Crystal record: CuIn4 (I4/mmm)

The starting structure is that of In (I4/mmm), with 1/5 of the In replaced by Cu in one ordered arrangement.

The DFT code relaxed the cell in PBE, with the DFT code's soft PAW datasets, plane waves to 420 eV, Gaussian smearing of 0.1 eV. A copy was also relaxed with the machine-learned potential PET-OMAD-S.

Computing times, on virtual CPUs of a shared Intel Xeon (Granite Rapids) server
Method | k-points | One run
PBE | 11×11×11 | 3.2 min on 1 CPU
r2SCAN | 11×11×11 | 2.3 min on 1 CPU
PET-OMAD-S | n/a | under 1 s on 1 CPU
One run is the wall time to compute the 5-atom cell from scratch, at fixed geometry with those k-points, plus any analysis of its bands, orbitals and charges, which differs between methods.

A machine-learned potential finds that this structure, once disturbed, distorts and gains at least 10 meV per atom. The density of states is a broadened average over interpolated bands, and can be 20% or more from the value at the Fermi level itself. PBE: This metal's phonons change too much with the k-mesh or smearing to give.

The crystal is tetragonal (I4/mmm). Its primitive cell in fractional coordinates:
a, b, c = 3.302, 3.302, 11.072 Å; α, β, γ = 98.58°, 81.42°, 90°
Cu 0 0 0
In 0.4226 0.5774 0.1548
In 0.5774 0.4226 0.8452
In 0.192 0.808 0.616
In 0.808 0.192 0.384

Property | Method and value
Formation energy (eV/atom) | PBE gives 0.061, PET-OMAD-S gives 0.059
Volume per atom (Å³) | PBE gives 23.60, PET-OMAD-S gives 22.02
Bulk modulus (GPa) | PBE gives 41
Density of states at E_F (states/eV per atom) | PBE gives 0.40
Shear modulus (GPa) | PBE gives 3

It has no band gap in PBE, and the states at the Fermi level are mainly In p and In s.

At 0 K, PBE finds no imaginary vibration at the zone centre, though PET-OMAD-S finds almost no stiffness against one strain. In PBE it is unstable against its elements.